KLi2As (R-3m)

KLi2As was derived from KLi2P (R-3m) by replacing P by As.

We optimised the atoms and lattice with plane-wave PBEsol in VASP, keeping the symmetry. For comparison we relaxed it with the hybrid HSE06 (VASP).

Computing times, on virtual CPUs of a shared AMD EPYC server
Method | k-points | One run
PBEsol (VASP) | 8×8×8 | not given
r2SCAN (VASP) | 8×8×8 | not given
TASK (GPAW) | 8×8×8 | 3.2 min on 2 CPUs
HSE06 (VASP) | 4×4×4 | not given
r2SCAN0 (VASP) | 4×4×4 | not given
RPA@r2SCAN (VASP) | n/a | not given
One run is the wall time to compute the 4-atom cell from scratch, at fixed geometry with those k-points, plus any analysis of its bands, orbitals and charges, which differs between methods. Semilocal runs correct the energies, forces and stresses of HSE06 (VASP) and r2SCAN0 (VASP) for a coarse k-mesh, and a single run's time leaves them out. The RPA's time for a cell covers about twenty starts of its program, on the primitive cell and several k-meshes, which count as one run.

For the thermal conductivity, force constants were fitted to randomly displaced supercells, with k-meshes of their own, for the phonons' Boltzmann equation with three-phonon, four-phonon and isotope scattering. The crystal is perfect, ordered and at its 0 K volume, and conduction and scattering by electrons are left out. With PBEsol, half of about 90 measured crystals came within a fifth and nine in ten within a factor of 1.7, not counting the softest and most anharmonic, for which no value is given. Heat that tunnels between modes is added, by Wigner's formula. Where vibrations are sensitive to thermal motion, as here, PBEsol has typically come out a sixth too low. A random alloy can conduct several times less than an ordered one, and tens of times less if its masses differ widely. A learned potential lacks long-range dipole forces, and is typically 10 to 25% from DFT. The HSE06 k-mesh is coarse, which can put its gap about 0.05 eV off.

The crystal is trigonal (R-3m). Its primitive cell in extended XYZ format, in Å:
4
Lattice="4.4091 0 0 -2.2046 -3.8184 0 0 2.5456 -5.5205" pbc="T T T"
Li 2.205 -1.273 -2.391
Li 0 0 -3.129
As 2.205 1.273 -2.76
K 0 0 0

At 0 K, PBEsol finds no imaginary vibration at the zone centre. The RPA's numerical error is about 5 meV per atom in a crystal with a clear gap and 15 in one without, or at times three times that, so it doesn't resolve smaller differences. In RPA@r2SCAN (VASP), at the PBEsol geometry and so with some strain energy, this crystal's formation energy from the elements is −0.707 eV/atom.

Property | PBEsol | HSE06
Band gap (eV) | 0.43 | 1.08
Formation energy (eV/atom) | −0.579 | −0.675
Volume per atom (Å³) | 23.24 | 23.65
Mean lattice thermal conductivity at 300 K (W/(m K)) | 1.92 | n/a

In PBEsol the gap is direct; the valence edge is mainly As p; the conduction edge is mainly As s and K s. TASK in the program GPAW disagrees on the band gap, giving 2.26 eV. r2SCAN0 typically makes a semiconductor's gap 0.7 eV too wide. The hybrid r2SCAN0 in the program VASP disagrees on the band gap, giving 1.97 eV.